Trigonal Rb4CrPtF12 from first principles

Rb4CrPtF12 was modelled from K4MnPtF12 (R-3m; itself made from Cs2MnF6 by substitution) by replacing Mn by Cr, then replacing K by Rb.

Structure relaxed by PBE in a DFT program. Relaxed separately: the machine-learned potential PET-OMat-S.

Computing times, on virtual CPUs of a shared Intel Xeon (Granite Rapids) server
Method | k-points | One run
PBE | 6×6×6 | 2.4 min on 4 CPUs
r2SCAN | 6×6×6 | 2.3 min on 4 CPUs
HSE06 | 3×3×3 | 4 min on 6 CPUs
PET-OMat-S | n/a | under 1 s on 1 CPU
One run is the wall time to compute the 18-atom cell from scratch, at fixed geometry with those k-points, plus any analysis of its bands, orbitals and charges, which differs between methods.

The spins were started parallel, and another order may lie lower.

The crystal is trigonal (R-3m). Its primitive cell in fractional coordinates:
a, b, c = 6.219, 6.219, 10.778 Å; α, β, γ = 106.77°, 106.77°, 60°
F 0.1652 0.6114 0.3879
F 0.8949 0.8949 0.1047
F 0.6114 0.6114 0.3879
F 0.315 0.8949 0.1047
F 0.8949 0.315 0.1047
F 0.6114 0.1652 0.3879
F 0.685 0.1051 0.8953
F 0.3886 0.3886 0.6121
F 0.1051 0.1051 0.8953
F 0.8348 0.3886 0.6121
F 0.3886 0.8348 0.6121
F 0.1051 0.685 0.8953
Rb 0.3741 0.3741 0.1224
Rb 0.1241 0.1241 0.3723
Rb 0.8759 0.8759 0.6277
Rb 0.6259 0.6259 0.8776
Cr 0 0 0
Pt 0.5 0.5 0.5

Cr has 6 F at 1.85 Å; Pt has 6 F at 1.97 Å.

Property | Method and value
Formation energy (eV/atom) | PBE gives −2.460
Spin moment per atom (μB) | PBE gives 0.11
Volume per atom (Å³) | PBE gives 18.91, PET-OMat-S gives 18.73
Bulk modulus (GPa) | PET-OMat-S gives 16

It has no band gap in PBE.

At 0 K, PET-OMat-S finds no imaginary vibration in a supercell of 72 atoms.